Relaxed structures: GaAl7N8

Hydrostatic pressure was applied to GaAl7N8. The atoms and the lattice relaxed at each pressure.

GaAl7N8 (P3m1), at 1.5 GPa, relaxed in PBE (VASP):
{"group": "P3m1", "cell": {"a": 3.132, "c": 20.137}, "sites": [["Al", "1b", "1/3", "2/3", 0.0018], ["Al", "1b", "1/3", "2/3", 0.2499], ["Al", "1b", "1/3", "2/3", 0.498], ["Al", "1c", "2/3", "1/3", 0.1258], ["Al", "1c", "2/3", "1/3", 0.3739], ["Al", "1c", "2/3", "1/3", 0.6219], ["Al", "1c", "2/3", "1/3", 0.8777], ["Ga", "1b", "1/3", "2/3", 0.7503], ["N", "1b", "1/3", "2/3", 0.0965], ["N", "1b", "1/3", "2/3", 0.3446], ["N", "1b", "1/3", "2/3", 0.5927], ["N", "1b", "1/3", "2/3", 0.8488], ["N", "1c", "2/3", "1/3", 0.2205], ["N", "1c", "2/3", "1/3", 0.4686], ["N", "1c", "2/3", "1/3", 0.7166], ["N", "1c", "2/3", "1/3", 0.9724]]}

GaAl7N8 (P3m1), at 3 GPa, relaxed in PBE (VASP):
{"group": "P3m1", "cell": {"a": 3.124, "c": 20.081}, "sites": [["Al", "1b", "1/3", "2/3", 0.0018], ["Al", "1b", "1/3", "2/3", 0.2498], ["Al", "1b", "1/3", "2/3", 0.498], ["Al", "1c", "2/3", "1/3", 0.1258], ["Al", "1c", "2/3", "1/3", 0.3739], ["Al", "1c", "2/3", "1/3", 0.6219], ["Al", "1c", "2/3", "1/3", 0.8776], ["Ga", "1b", "1/3", "2/3", 0.7503], ["N", "1b", "1/3", "2/3", 0.0965], ["N", "1b", "1/3", "2/3", 0.3446], ["N", "1b", "1/3", "2/3", 0.5927], ["N", "1b", "1/3", "2/3", 0.8488], ["N", "1c", "2/3", "1/3", 0.2205], ["N", "1c", "2/3", "1/3", 0.4686], ["N", "1c", "2/3", "1/3", 0.7166], ["N", "1c", "2/3", "1/3", 0.9724]]}

GaAl7N8 (P3m1), at 4.5 GPa, relaxed in PBE (VASP):
{"group": "P3m1", "cell": {"a": 3.117, "c": 20.028}, "sites": [["Al", "1b", "1/3", "2/3", 0.0018], ["Al", "1b", "1/3", "2/3", 0.2498], ["Al", "1b", "1/3", "2/3", 0.4979], ["Al", "1c", "2/3", "1/3", 0.1258], ["Al", "1c", "2/3", "1/3", 0.3739], ["Al", "1c", "2/3", "1/3", 0.6219], ["Al", "1c", "2/3", "1/3", 0.8776], ["Ga", "1b", "1/3", "2/3", 0.7503], ["N", "1b", "1/3", "2/3", 0.0965], ["N", "1b", "1/3", "2/3", 0.3446], ["N", "1b", "1/3", "2/3", 0.5927], ["N", "1b", "1/3", "2/3", 0.8488], ["N", "1c", "2/3", "1/3", 0.2206], ["N", "1c", "2/3", "1/3", 0.4687], ["N", "1c", "2/3", "1/3", 0.7166], ["N", "1c", "2/3", "1/3", 0.9725]]}
